Relaxed structures: Sr2HfTiO6

In Sr2HfTiO6, every Hf atom was replaced by Zr or Sn. Each began in the structure of Sr2HfTiO6, and the atoms and the lattice relaxed within its symmetry.

Sr2HfTiO6 (I4/m), relaxed in PBE (GPAW):
{"group": "I4/m", "cell": {"a": 5.68, "c": 8.144}, "sites": [["Hf", "2b", 0, 0, 0.5], ["O", "4e", 0, 0, 0.2437], ["O", "8h", 0.2017, 0.2849, 0], ["Sr", "4d", 0, 0.5, 0.25], ["Ti", "2a", 0, 0, 0]]}
